Relaxed structures: LiBiTeO6

Biaxial strain was applied to LiBiTeO6 in the (001) plane. Positive strain is tensile. Indices refer to the conventional cell of the ordered crystal (Imma). The atoms and the rest of the lattice relaxed, so that the only stress is the imposed one.

LiBiTeO6 (Imma), +0.5% biaxial strain in the (001) plane, relaxed in r2SCAN:
{"group": "Imma", "cell": {"a": 7.317, "b": 7.377, "c": 10.347}, "sites": [["Bi", "4d", 0.25, 0.25, 0.75], ["Li", "4b", 0, 0, 0.5], ["O", "4e", 0, 0.25, 0.0548], ["O", "4e", 0, 0.25, 0.6508], ["O", "16j", 0.1933, 0.0386, 0.8789], ["Te", "4a", 0, 0, 0]]}

LiBiTeO6 (Imma), +0.5% biaxial strain in the (001) plane, relaxed in PBEsol:
{"group": "Imma", "cell": {"a": 7.309, "b": 7.41, "c": 10.367}, "sites": [["Bi", "4d", 0.25, 0.25, 0.75], ["Li", "4b", 0, 0, 0.5], ["O", "4e", 0, 0.25, 0.0568], ["O", "4e", 0, 0.25, 0.6489], ["O", "16j", 0.1959, 0.0369, 0.8789], ["Te", "4a", 0, 0, 0]]}

LiBiTeO6 (Imma), +1% biaxial strain in the (001) plane, relaxed in r2SCAN:
{"group": "Imma", "cell": {"a": 7.353, "b": 7.414, "c": 10.308}, "sites": [["Bi", "4d", 0.25, 0.25, 0.75], ["Li", "4b", 0, 0, 0.5], ["O", "4e", 0, 0.25, 0.0542], ["O", "4e", 0, 0.25, 0.6506], ["O", "16j", 0.1925, 0.0386, 0.8785], ["Te", "4a", 0, 0, 0]]}

LiBiTeO6 (Imma), +1% biaxial strain in the (001) plane, relaxed in PBEsol:
{"group": "Imma", "cell": {"a": 7.345, "b": 7.447, "c": 10.327}, "sites": [["Bi", "4d", 0.25, 0.25, 0.75], ["Li", "4b", 0, 0, 0.5], ["O", "4e", 0, 0.25, 0.0561], ["O", "4e", 0, 0.25, 0.6487], ["O", "16j", 0.1951, 0.0369, 0.8785], ["Te", "4a", 0, 0, 0]]}

LiBiTeO6 (Imma), +1.5% biaxial strain in the (001) plane, relaxed in r2SCAN:
{"group": "Imma", "cell": {"a": 7.39, "b": 7.45, "c": 10.269}, "sites": [["Bi", "4d", 0.25, 0.25, 0.75], ["Li", "4b", 0, 0, 0.5], ["O", "4e", 0, 0.25, 0.0536], ["O", "4e", 0, 0.25, 0.6504], ["O", "16j", 0.1918, 0.0386, 0.8781], ["Te", "4a", 0, 0, 0]]}

LiBiTeO6 (Imma), +1.5% biaxial strain in the (001) plane, relaxed in PBEsol:
{"group": "Imma", "cell": {"a": 7.382, "b": 7.484, "c": 10.288}, "sites": [["Bi", "4d", 0.25, 0.25, 0.75], ["Li", "4b", 0, 0, 0.5], ["O", "4e", 0, 0.25, 0.0554], ["O", "4e", 0, 0.25, 0.6485], ["O", "16j", 0.1943, 0.0369, 0.8781], ["Te", "4a", 0, 0, 0]]}

LiBiTeO6 (Imma), +1.5% biaxial strain in the (001) plane, other dimensions held, relaxed in r2SCAN:
{"group": "Imma", "cell": {"a": 7.39, "b": 7.45, "c": 10.386}, "sites": [["Bi", "4d", 0.25, 0.25, 0.75], ["Li", "4b", 0, 0, 0.5], ["O", "4e", 0, 0.25, 0.054], ["O", "4e", 0, 0.25, 0.6521], ["O", "16j", 0.192, 0.0398, 0.8791], ["Te", "4a", 0, 0, 0]]}

LiBiTeO6 (Imma), +1.5% biaxial strain in the (001) plane, other dimensions held, relaxed in PBEsol:
{"group": "Imma", "cell": {"a": 7.382, "b": 7.484, "c": 10.408}, "sites": [["Bi", "4d", 0.25, 0.25, 0.75], ["Li", "4b", 0, 0, 0.5], ["O", "4e", 0, 0.25, 0.0559], ["O", "4e", 0, 0.25, 0.6502], ["O", "16j", 0.1946, 0.0382, 0.8791], ["Te", "4a", 0, 0, 0]]}
